Crystal record: PtAg3 (C2/m)

PtAg3 was derived from PtAu3 (C2/m) by replacing Au by Ag.

Our DFT code relaxed the cell in r2SCAN, with our DFT code's soft PAW datasets, plane waves to 500 eV, Gaussian smearing of 0.1 eV. A copy was also relaxed with the hybrid HSE06 (our DFT code), PBEsol (our DFT code) and r2SCAN+SOC (our DFT code).

Computing times, on virtual CPUs of a shared AMD EPYC server
Method | k-points | One run
r2SCAN (our DFT code) | 14×14×8 | 1.7 min on 1 CPU
r2SCAN (VASP) | 14×14×8 | not given
PBEsol (our DFT code) | 14×14×8 | 74 s on 1 CPU
r2SCAN+SOC (our DFT code) | 14×14×8 | 77 s on 4 CPUs
HISS (our DFT code) | 11×11×7 | 34 s on 8 CPUs
HSE06 (our DFT code) | 11×11×7 | 37 s on 8 CPUs
RPA@r2SCAN (VASP) | n/a | not given
One run is the wall time to compute the 4-atom cell from scratch, at fixed geometry with those k-points, plus any analysis of its bands, orbitals and charges, which differs between methods. The RPA's time for a cell covers about twenty starts of its program, on the primitive cell and several k-meshes, which count as one run.

The Fermi velocity is from interpolated bands, which at times puts it 10 to 20% too low. HSE06 tends to make a metal's bands too wide and its moments too large, so a GGA is often nearer to measurement. The density of states is a broadened average over interpolated bands, and can be 20% or more from the value at the Fermi level itself.

The crystal is monoclinic, C2/m (No. 12), with a = 9.510 Å, b = 2.856 Å, c = 4.969 Å, β = 99.8°. Its sites are Pt 2a (0, 0, 0); Ag 2d (0, 1/2, 1/2), 4i (0.747, 0, 0.247).

Formation energy (eV/atom): r2SCAN gives −0.025, HSE06 gives −0.025, PBEsol gives 0.003, r2SCAN+SOC gives −0.009
Volume per atom (Å³): r2SCAN gives 16.62, HSE06 gives 16.84, PBEsol gives 16.11, r2SCAN+SOC gives 16.60
Bulk modulus (GPa): PBEsol gives 154
Density of states at E_F (states/eV per atom): r2SCAN gives 0.32, HSE06 gives 0.27, PBEsol gives 0.35, r2SCAN+SOC gives 0.35
Shear modulus (GPa): PBEsol gives 45
Debye temperature from elasticity (K): PBEsol gives 244
Highest phonon at Γ (cm⁻¹): r2SCAN gives 180, HSE06 gives 174, PBEsol gives 192
Mean Fermi velocity (10⁵ m/s): r2SCAN gives 9.0, HSE06 gives 10.5, PBEsol gives 8.2, r2SCAN+SOC gives 7.9

It has no band gap in r2SCAN. It has none in HISS or HSE06 either. The machine-learned potential MACE-MPA-0 disagrees on the bulk modulus, giving 114 GPa.

At 0 K, r2SCAN finds no imaginary vibration at the zone centre. The RPA's numerical error is about 5 meV per atom in a crystal with a clear gap and 15 in one without, or at times three times that, so it doesn't resolve smaller differences. In RPA@r2SCAN (VASP), at the r2SCAN geometry, this crystal's formation energy from the elements is 0.004 eV/atom.